Relaxed structures: Ca4AgSnN2

In Ca4AgSnN2, every Sn atom was replaced by Ti or Ge. Each began in the structure of Ca4AgSnN2, and the atoms and the lattice relaxed within its symmetry.

Ca4AgTiN2 (Amm2), spin-polarized, unstable to distortion according to a learned potential, relaxed in PBEsol (VASP):
{"group": "Amm2", "cell": {"a": 4.892, "b": 3.431, "c": 19.85}, "sites": [["Ag", "2a", 0, 0, 0.188], ["Ca", "2a", 0, 0, 0.0012], ["Ca", "2a", 0, 0, 0.8378], ["Ca", "2b", 0.5, 0, 0.4366], ["Ca", "2b", 0.5, 0, 0.6008], ["N", "2a", 0, 0, 0.4177], ["N", "2b", 0.5, 0, 0.0211], ["Ti", "2b", 0.5, 0, 0.2465]]}

Ca4AgGeN2 (Amm2), unstable to distortion according to a learned potential, relaxed in PBEsol (VASP):
{"group": "Amm2", "cell": {"a": 4.807, "b": 3.489, "c": 18.807}, "sites": [["Ag", "2a", 0, 0, 0.8076], ["Ca", "2a", 0, 0, 0.1711], ["Ca", "2a", 0, 0, 0.9998], ["Ca", "2b", 0.5, 0, 0.3918], ["Ca", "2b", 0.5, 0, 0.5668], ["Ge", "2b", 0.5, 0, 0.751], ["N", "2a", 0, 0, 0.5859], ["N", "2b", 0.5, 0, 0.9762]]}

Ca4AgTiN2 (Amm2), held on the lattice of Ca4AgSnN2, spin-polarized, relaxed in r2SCAN (VASP):
{"group": "Amm2", "cell": {"a": 4.962, "b": 3.547, "c": 19.417}, "sites": [["Ag", "2a", 0, 0, 0.1884], ["Ca", "2a", 0, 0, 0.0017], ["Ca", "2a", 0, 0, 0.8368], ["Ca", "2b", 0.5, 0, 0.4358], ["Ca", "2b", 0.5, 0, 0.6012], ["N", "2a", 0, 0, 0.418], ["N", "2b", 0.5, 0, 0.0213], ["Ti", "2b", 0.5, 0, 0.2465]]}

Ca4AgTiN2 (Amm2), held on the lattice of Ca4AgSnN2, spin-polarized, relaxed in PBEsol (VASP):
{"group": "Amm2", "cell": {"a": 4.912, "b": 3.497, "c": 19.245}, "sites": [["Ag", "2a", 0, 0, 0.1877], ["Ca", "2a", 0, 0, 0.0021], ["Ca", "2a", 0, 0, 0.8356], ["Ca", "2b", 0.5, 0, 0.4356], ["Ca", "2b", 0.5, 0, 0.6025], ["N", "2a", 0, 0, 0.417], ["N", "2b", 0.5, 0, 0.0214], ["Ti", "2b", 0.5, 0, 0.2479]]}
